Relaxed structures: KAgTiF6

In KAgTiF6, every K atom was replaced by Na or Rb. Each began in the structure of KAgTiF6, and the atoms and the lattice relaxed within its symmetry.

KAgTiF6 (P312), relaxed in AM05 (VASP):
{"group": "P312", "cell": {"a": 5.915, "c": 5.329}, "sites": [["Ag", "1d", "1/3", "2/3", 0.5], ["F", "6l", 0.4074, 0.0689, 0.7009], ["K", "1a", 0, 0, 0], ["Ti", "1f", "2/3", "1/3", 0.5]]}

KAgTiF6 (P312), relaxed in BEEF-vdW (VASP):
{"group": "P312", "cell": {"a": 6.092, "c": 5.179}, "sites": [["Ag", "1d", "1/3", "2/3", 0.5], ["F", "6l", 0.4102, 0.0735, 0.7084], ["K", "1a", 0, 0, 0], ["Ti", "1f", "2/3", "1/3", 0.5]]}

KAgTiF6 (P312), relaxed in r2SCAN+D3(BJ)-ATM (our DFT code):
{"group": "P312", "cell": {"a": 5.91, "c": 5.009}, "sites": [["Ag", "1d", "1/3", "2/3", 0.5], ["F", "6l", 0.4073, 0.0694, 0.7119], ["K", "1a", 0, 0, 0], ["Ti", "1f", "2/3", "1/3", 0.5]]}

KAgTiF6 (P312), relaxed in HSE06 (our DFT code):
{"group": "P312", "cell": {"a": 5.962, "c": 5.277}, "sites": [["Ag", "1d", "1/3", "2/3", 0.5], ["F", "6l", 0.4091, 0.0741, 0.7012], ["K", "1a", 0, 0, 0], ["Ti", "1f", "2/3", "1/3", 0.5]]}

KAgTiF6 (P312), relaxed in LDA (CP2K):
{"group": "P312", "cell": {"a": 5.825, "c": 4.804}, "sites": [["Ag", "1d", "1/3", "2/3", 0.5], ["F", "6l", 0.4066, 0.0663, 0.7187], ["K", "1a", 0, 0, 0], ["Ti", "1f", "2/3", "1/3", 0.5]]}

NaAgTiF6 (P312), unstable to distortion according to a learned potential, relaxed in PBEsol (our DFT code) (doubtful: two programs disagree under PBEsol):
{"group": "P312", "cell": {"a": 5.679, "c": 4.778}, "sites": [["Ag", "1d", "1/3", "2/3", 0.5], ["F", "6l", 0.3869, 0.0713, 0.7253], ["Na", "1a", 0, 0, 0], ["Ti", "1f", "2/3", "1/3", 0.5]]}

NaAgTiF6 (P312), unstable to distortion according to a learned potential, relaxed in AM05 (VASP):
{"group": "P312", "cell": {"a": 5.721, "c": 4.845}, "sites": [["Ag", "1d", "1/3", "2/3", 0.5], ["F", "6l", 0.3887, 0.0712, 0.7222], ["Na", "1a", 0, 0, 0], ["Ti", "1f", "2/3", "1/3", 0.5]]}

NaAgTiF6 (P312), unstable to distortion according to a learned potential, relaxed in BEEF-vdW (VASP):
{"group": "P312", "cell": {"a": 5.835, "c": 4.809}, "sites": [["Ag", "1d", "1/3", "2/3", 0.5], ["F", "6l", 0.388, 0.0753, 0.7267], ["Na", "1a", 0, 0, 0], ["Ti", "1f", "2/3", "1/3", 0.5]]}

NaAgTiF6 (P312), unstable to distortion according to a learned potential, relaxed in r2SCAN+D3(BJ)-ATM (our DFT code):
{"group": "P312", "cell": {"a": 5.671, "c": 4.628}, "sites": [["Ag", "1d", "1/3", "2/3", 0.5], ["F", "6l", 0.3851, 0.0718, 0.7315], ["Na", "1a", 0, 0, 0], ["Ti", "1f", "2/3", "1/3", 0.5]]}

NaAgTiF6 (P312), unstable to distortion according to a learned potential, relaxed in HSE06 (our DFT code):
{"group": "P312", "cell": {"a": 5.762, "c": 4.794}, "sites": [["Ag", "1d", "1/3", "2/3", 0.5], ["F", "6l", 0.3909, 0.0755, 0.7227], ["Na", "1a", 0, 0, 0], ["Ti", "1f", "2/3", "1/3", 0.5]]}

NaAgTiF6 (P312), unstable to distortion according to a learned potential, relaxed in LDA (CP2K):
{"group": "P312", "cell": {"a": 5.597, "c": 4.484}, "sites": [["Ag", "1d", "1/3", "2/3", 0.5], ["F", "6l", 0.3847, 0.069, 0.7368], ["Na", "1a", 0, 0, 0], ["Ti", "1f", "2/3", "1/3", 0.5]]}

RbAgTiF6 (P312), relaxed in PBEsol (our DFT code) (doubtful: two programs disagree under PBEsol):
{"group": "P312", "cell": {"a": 5.928, "c": 5.548}, "sites": [["Ag", "1d", "1/3", "2/3", 0.5], ["F", "6l", 0.4123, 0.0681, 0.6932], ["Rb", "1a", 0, 0, 0], ["Ti", "1f", "2/3", "1/3", 0.5]]}

RbAgTiF6 (P312), relaxed in AM05 (VASP):
{"group": "P312", "cell": {"a": 5.968, "c": 5.625}, "sites": [["Ag", "1d", "1/3", "2/3", 0.5], ["F", "6l", 0.4137, 0.0684, 0.691], ["Rb", "1a", 0, 0, 0], ["Ti", "1f", "2/3", "1/3", 0.5]]}

RbAgTiF6 (P312), relaxed in BEEF-vdW (VASP):
{"group": "P312", "cell": {"a": 6.158, "c": 5.467}, "sites": [["Ag", "1d", "1/3", "2/3", 0.5], ["F", "6l", 0.4174, 0.0732, 0.6982], ["Rb", "1a", 0, 0, 0], ["Ti", "1f", "2/3", "1/3", 0.5]]}

RbAgTiF6 (P312), relaxed in r2SCAN+D3(BJ)-ATM (our DFT code):
{"group": "P312", "cell": {"a": 5.959, "c": 5.37}, "sites": [["Ag", "1d", "1/3", "2/3", 0.5], ["F", "6l", 0.414, 0.0689, 0.6988], ["Rb", "1a", 0, 0, 0], ["Ti", "1f", "2/3", "1/3", 0.5]]}

RbAgTiF6 (P312), relaxed in HSE06 (our DFT code):
{"group": "P312", "cell": {"a": 6.017, "c": 5.597}, "sites": [["Ag", "1d", "1/3", "2/3", 0.5], ["F", "6l", 0.4152, 0.0737, 0.6904], ["Rb", "1a", 0, 0, 0], ["Ti", "1f", "2/3", "1/3", 0.5]]}

RbAgTiF6 (P312), relaxed in LDA (CP2K):
{"group": "P312", "cell": {"a": 5.867, "c": 5.173}, "sites": [["Ag", "1d", "1/3", "2/3", 0.5], ["F", "6l", 0.4137, 0.0655, 0.7048], ["Rb", "1a", 0, 0, 0], ["Ti", "1f", "2/3", "1/3", 0.5]]}

RbAgTiF6 (P312), held on the lattice of KAgTiF6, relaxed in r2SCAN (our DFT code) (doubtful: two programs disagree under PBEsol):
{"group": "P312", "cell": {"a": 5.915, "c": 5.111}, "sites": [["Ag", "1d", "1/3", "2/3", 0.5], ["F", "6l", 0.4146, 0.0665, 0.7089], ["Rb", "1a", 0, 0, 0], ["Ti", "1f", "2/3", "1/3", 0.5]]}

RbAgTiF6 (P312), held on the lattice of KAgTiF6, relaxed in PBEsol (our DFT code) (doubtful: two programs disagree under PBEsol):
{"group": "P312", "cell": {"a": 5.877, "c": 5.239}, "sites": [["Ag", "1d", "1/3", "2/3", 0.5], ["F", "6l", 0.4121, 0.0658, 0.7044], ["Rb", "1a", 0, 0, 0], ["Ti", "1f", "2/3", "1/3", 0.5]]}

RbAgTiF6 (P312), held on the lattice of KAgTiF6, relaxed in AM05 (VASP):
{"group": "P312", "cell": {"a": 5.917, "c": 5.325}, "sites": [["Ag", "1d", "1/3", "2/3", 0.5], ["F", "6l", 0.413, 0.0662, 0.7012], ["Rb", "1a", 0, 0, 0], ["Ti", "1f", "2/3", "1/3", 0.5]]}

RbAgTiF6 (P312), held on the lattice of KAgTiF6, relaxed in BEEF-vdW (VASP):
{"group": "P312", "cell": {"a": 6.092, "c": 5.179}, "sites": [["Ag", "1d", "1/3", "2/3", 0.5], ["F", "6l", 0.4168, 0.0703, 0.7087], ["Rb", "1a", 0, 0, 0], ["Ti", "1f", "2/3", "1/3", 0.5]]}

RbAgTiF6 (P312), held on the lattice of KAgTiF6, relaxed in r2SCAN+D3(BJ)-ATM (our DFT code):
{"group": "P312", "cell": {"a": 5.91, "c": 5.008}, "sites": [["Ag", "1d", "1/3", "2/3", 0.5], ["F", "6l", 0.4155, 0.0659, 0.713], ["Rb", "1a", 0, 0, 0], ["Ti", "1f", "2/3", "1/3", 0.5]]}

RbAgTiF6 (P312), held on the lattice of KAgTiF6, relaxed in HSE06 (our DFT code):
{"group": "P312", "cell": {"a": 5.962, "c": 5.278}, "sites": [["Ag", "1d", "1/3", "2/3", 0.5], ["F", "6l", 0.4145, 0.0713, 0.7013], ["Rb", "1a", 0, 0, 0], ["Ti", "1f", "2/3", "1/3", 0.5]]}

RbAgTiF6 (P312), held on the lattice of KAgTiF6, relaxed in LDA (CP2K):
{"group": "P312", "cell": {"a": 5.824, "c": 4.805}, "sites": [["Ag", "1d", "1/3", "2/3", 0.5], ["F", "6l", 0.4167, 0.0625, 0.7209], ["Rb", "1a", 0, 0, 0], ["Ti", "1f", "2/3", "1/3", 0.5]]}
